Relaxed structures: Pb3SnS4

A uniaxial stress strained Pb3SnS4 along [010]. Positive strain is tensile. Indices refer to the conventional cell of the ordered crystal (Pm). On the cubic axes of the simpler crystal in which Sn and Pb aren't told apart, [010] is of the type <110>. The atoms and the rest of the lattice relaxed, so that the only stress is the imposed one.

Pb3SnS4 (Pmm2), relaxed in rev-vdW-DF2 (VASP):
{"group": "Pmm2", "cell": {"a": 4.185, "b": 8.37, "c": 5.964}, "sites": [["Pb", "1d", 0.5, 0.5, 0.2558], ["Pb", "2g", 0, 0.2494, 0.7526], ["S", "1c", 0.5, 0, 0.7204], ["S", "1d", 0.5, 0.5, 0.7443], ["S", "2g", 0, 0.2448, 0.2555], ["Sn", "1c", 0.5, 0, 0.2633]]}

Pb3SnS4 (Pmm2), -2.4% uniaxial strain along [010], relaxed in rev-vdW-DF2 (VASP):
{"group": "Pm", "cell": {"a": 5.966, "b": 4.085, "c": 8.502, "beta": 90.0}, "sites": [["Pb", "1a", 0.7553, 0, 0.3758], ["Pb", "1a", 0.7554, 0, 0.8745], ["Pb", "1b", 0.2577, 0.5, 0.1253], ["S", "1a", 0.2509, 0, 0.869], ["S", "1a", 0.251, 0, 0.3799], ["S", "1b", 0.7217, 0.5, 0.6251], ["S", "1b", 0.7445, 0.5, 0.125], ["Sn", "1b", 0.2635, 0.5, 0.6253]]}

Pb3SnS4 (Pmm2), -1.2% uniaxial strain along [010], relaxed in rev-vdW-DF2 (VASP):
{"group": "Pm", "cell": {"a": 5.966, "b": 4.135, "c": 8.427, "beta": 90.0}, "sites": [["Pb", "1a", 0.7529, 0, 0.6242], ["Pb", "1a", 0.7529, 0, 0.1255], ["Pb", "1b", 0.2558, 0.5, 0.8747], ["S", "1a", 0.2554, 0, 0.1308], ["S", "1a", 0.2554, 0, 0.6201], ["S", "1b", 0.7206, 0.5, 0.375], ["S", "1b", 0.7441, 0.5, 0.875], ["Sn", "1b", 0.2629, 0.5, 0.3747]]}

Pb3SnS4 (Pmm2), +1.2% uniaxial strain along [010], relaxed in rev-vdW-DF2 (VASP):
{"group": "Pm", "cell": {"a": 5.962, "b": 4.235, "c": 8.314, "beta": 90.0}, "sites": [["Pb", "1a", 0.7518, 0, 0.6243], ["Pb", "1a", 0.7519, 0, 0.1254], ["Pb", "1b", 0.2558, 0.5, 0.8748], ["S", "1a", 0.2559, 0, 0.1304], ["S", "1a", 0.256, 0, 0.6203], ["S", "1b", 0.7202, 0.5, 0.375], ["S", "1b", 0.7445, 0.5, 0.8751], ["Sn", "1b", 0.2638, 0.5, 0.3747]]}

Pb3SnS4 (Pmm2), +2.4% uniaxial strain along [010], relaxed in rev-vdW-DF2 (VASP):
{"group": "Pm", "cell": {"a": 5.957, "b": 4.285, "c": 8.246, "beta": 90.08}, "sites": [["Pb", "1a", 0.7546, 0, 0.6243], ["Pb", "1a", 0.7548, 0, 0.1252], ["Pb", "1b", 0.2572, 0.5, 0.874], ["S", "1a", 0.2506, 0, 0.6206], ["S", "1a", 0.2511, 0, 0.1309], ["S", "1b", 0.7219, 0.5, 0.3755], ["S", "1b", 0.7453, 0.5, 0.8755], ["Sn", "1b", 0.2646, 0.5, 0.374]]}

Pb3SnS4 (Pmm2), +2.4% uniaxial strain along [010], other dimensions held, relaxed in rev-vdW-DF2 (VASP):
{"group": "Pm", "cell": {"a": 5.964, "b": 4.285, "c": 8.37, "beta": 90.0}, "sites": [["Pb", "1a", 0.7506, 0, 0.6224], ["Pb", "1a", 0.7519, 0, 0.1233], ["Pb", "1b", 0.256, 0.5, 0.8707], ["S", "1a", 0.2551, 0, 0.1358], ["S", "1a", 0.2555, 0, 0.6263], ["S", "1b", 0.7208, 0.5, 0.3753], ["S", "1b", 0.7451, 0.5, 0.8757], ["Sn", "1b", 0.265, 0.5, 0.3705]]}
